Crystal record: Ca2MgP2O8 (R-3m)

This crystal was derived from Ca3P2O8 (R-3m) by replacing 33.3% of the Ca by Mg in an ordered pattern.

PBEsol: plane-wave DFT (VASP), gave the structure
HSEsol: hybrid DFT (VASP), at the PBEsol geometry
MACE-MPA-0: machine-learned potential, relaxed for itself

Computing times, on virtual CPUs of a shared server
Method | k-points | One run
PBEsol (VASP) | 6×6×6 | 1.8 min on 1 CPU
revTPSS (VASP) | 6×6×6 | 2.6 min on 6 CPUs
HSEsol (VASP) | 3×3×3 | 4.3 min on 4 CPUs
MACE-MPA-0 | n/a | under 1 s on 1 CPU
One run is the wall time to compute the 13-atom cell from scratch, at fixed geometry with those k-points, plus any analysis of its bands, orbitals and charges, which differs between methods.

The formation energy's elemental references include orthorhombic P.

The crystal is trigonal (R-3m). Its primitive cell in extended XYZ format, in Å:
13
Lattice="-5.2142 0 0 2.6071 -4.5156 0 2.6071 1.5052 6.0121" pbc="T T T"
O -2.607 -0.03 4.301
O -1.33 -2.243 4.301
O 1.33 -2.243 4.301
O -1.33 -0.768 1.712
O 2.607 -2.98 1.712
O 0 0 5.706
O 0 -3.01 0.306
O 1.33 -0.768 1.712
P -2.607 -1.505 1.203
P 2.607 -1.505 4.809
Mg 0 0 0
Ca 0 0 3.58
Ca 0 -3.01 2.432

Mg has 6 O at 2.30 Å; P has 4 O at 1.51 to 1.56 Å.

Property | Method and value
Band gap (eV) | PBEsol gives 4.86, HSEsol gives 6.66
Formation energy (eV/atom) | PBEsol gives −2.815, MACE-MPA-0 gives −2.862
Volume per atom (Å³) | PBEsol gives 10.89, MACE-MPA-0 gives 11.37
Mean static permittivity | PBEsol gives 31.2
Bulk modulus (GPa) | PBEsol gives 121
Harmonic-mean electron mass (m_e) | PBEsol gives 0.460
Long-wavelength refractive index | PBEsol gives 1.80

In PBEsol the gap is nearly direct; the valence edge is mainly O p; the conduction edge is mainly O s and Mg s.

At 0 K, PBEsol finds no imaginary vibration at the zone centre, though MACE-MPA-0 finds it unstable against strain.